Relaxed structures: Mg3CdF8

The Mg and Cd atoms of Mg3CdF8 were arranged in different patterns on the sites that they share. All patterns used one cell of 24 atoms with 8 of these sites, and the atoms and the lattice relaxed.

Mg3CdF8 (P2/m), relaxed in PBEsol (VASP):
{"group": "P2/m", "cell": {"a": 6.371, "b": 6.721, "c": 7.443, "beta": 115.23}, "sites": [["Cd", "1b", 0, 0.5, 0], ["Cd", "1f", 0, 0.5, 0.5], ["F", "2k", 0, 0.1777, 0.5], ["F", "2l", 0.5, 0.1936, 0.5], ["F", "2m", 0.1011, 0, 0.1923], ["F", "2m", 0.4078, 0, 0.802], ["F", "2n", 0.1841, 0.5, 0.3141], ["F", "2n", 0.3828, 0.5, 0.7075], ["F", "4o", 0.2642, 0.294, 0.9814], ["Mg", "1e", 0.5, 0.5, 0], ["Mg", "1h", 0.5, 0.5, 0.5], ["Mg", "2m", 0.2525, 0, 0.9947], ["Mg", "2m", 0.2563, 0, 0.5002]]}

Mg3CdF8 (Cmcm), relaxed in PBEsol (VASP):
{"group": "Cmcm", "cell": {"a": 6.358, "b": 13.533, "c": 6.687}, "sites": [["Cd", "4c", 0, 0.3764, 0.25], ["F", "4c", 0, 0.0249, 0.25], ["F", "4c", 0, 0.215, 0.25], ["F", "4c", 0, 0.2764, 0.75], ["F", "4c", 0, 0.4607, 0.75], ["F", "16h", 0.2269, 0.1247, 0.5448], ["Mg", "4c", 0, 0.1248, 0.75], ["Mg", "8g", 0.2449, 0.1253, 0.25]]}

Mg3CdF8 (Amm2), relaxed in PBEsol (VASP):
{"group": "Amm2", "cell": {"a": 6.736, "b": 13.428, "c": 6.368}, "sites": [["Cd", "2a", 0, 0, 0.4871], ["Cd", "2b", 0.5, 0, 0.7439], ["F", "4c", 0.1856, 0, 0.7696], ["F", "4c", 0.207, 0, 0.2204], ["F", "4d", 0, 0.1515, 0.0021], ["F", "4d", 0, 0.1626, 0.4893], ["F", "4e", 0.5, 0.1018, 0.4646], ["F", "4e", 0.5, 0.1049, 0.0178], ["F", "8f", 0.305, 0.2421, 0.7428], ["Mg", "2a", 0, 0, 0.0031], ["Mg", "2b", 0.5, 0, 0.2358], ["Mg", "4d", 0, 0.2466, 0.7452], ["Mg", "4e", 0.5, 0.2495, 0.4924]]}
